CsKSnCl6 (P4/nmm)

This crystal was built from Cs2SnCl6 (Fm-3m) by replacing 50% of the Cs by K in an ordered pattern, then rearranging the K and Cs atoms into a pattern of space group P4/nmm.

The geometry is from PBEsol (VASP, 450 eV cutoff) under symmetry constraints. Single-point runs followed with the hybrid HSE06@PBE (GPAW). Values from the machine-learned potential MACE-MPA-0 follow a separate relaxation.

Computing times, on virtual CPUs of a shared server
Method | k-points | One run
PBEsol (VASP) | 3×3×2 | not given
HSE06@PBE (GPAW) | 2×2×1 | 94 s on 4 CPUs
MACE-MPA-0 | n/a | under 1 s on 1 CPU
One run is the wall time to compute the 18-atom cell from scratch, at fixed geometry with those k-points, plus any analysis of its bands, orbitals and charges, which differs between methods.

The crystal is tetragonal (P4/nmm). Its primitive cell in POSCAR format:
CsKSnCl6
1.0
5.085 0 5.085
5.085 0 -5.085
0 10.1005 0
Cl Sn K Cs
12 2 2 2
Direct
0.7406 0.2594 0.4891
0.2406 0.7594 0.0109
0.7406 0.7406 0.4891
0.2406 0.2406 0.0109
0 0 0.2506
0.5 0.5 0.7333
0.2594 0.7406 0.4891
0.7594 0.2406 0.0109
0.2594 0.2594 0.4891
0.7594 0.7594 0.0109
0 0 0.7667
0.5 0.5 0.2494
0 0 0.01
0.5 0.5 0.49
0.5 0 0.25
0 0.5 0.25
0 0.5 0.75
0.5 0 0.75

Property | Method and value
Band gap (eV) | PBEsol gives 2.47, HSE06@PBE gives 3.85
Formation energy (eV/atom) | PBEsol gives −1.553, MACE-MPA-0 gives −1.624
Volume per atom (Å³) | PBEsol gives 29.02, MACE-MPA-0 gives 32.13
Harmonic-mean electron mass (m_e) | PBEsol gives 0.494

In PBEsol the gap is direct in this ordered cell; the valence edge is mainly Cl p; the conduction edge is mainly Sn s and Cl p.

At 0 K, MACE-MPA-0 finds it unstable, with imaginary vibration at the zone centre (down to 26i cm⁻¹).